Relaxed structures: MgNb2

In MgNb2, every Mg atom was replaced by Al, Sc or Hg. Each began in the structure of MgNb2, and the atoms and the lattice relaxed within its symmetry.

AlNb2 (P63/mmc), relaxed in PBEsol (GPAW):
{"group": "P6_3/mmc", "cell": {"a": 4.635, "c": 5.422}, "sites": [["Al", "2c", "1/3", "2/3", 0.25], ["Nb", "2a", 0, 0, 0], ["Nb", "2d", "1/3", "2/3", 0.75]]}

ScNb2 (P63/mmc), unstable to distortion according to a learned potential, relaxed in PBEsol (GPAW):
{"group": "P6_3/mmc", "cell": {"a": 4.805, "c": 5.604}, "sites": [["Nb", "2a", 0, 0, 0], ["Nb", "2d", "1/3", "2/3", 0.75], ["Sc", "2c", "1/3", "2/3", 0.25]]}

HgNb2 (P63/mmc), held on the lattice of MgNb2, relaxed in PBEsol (GPAW):
{"group": "P6_3/mmc", "cell": {"a": 4.715, "c": 5.55}, "sites": [["Hg", "2c", "1/3", "2/3", 0.25], ["Nb", "2a", 0, 0, 0], ["Nb", "2d", "1/3", "2/3", 0.75]]}
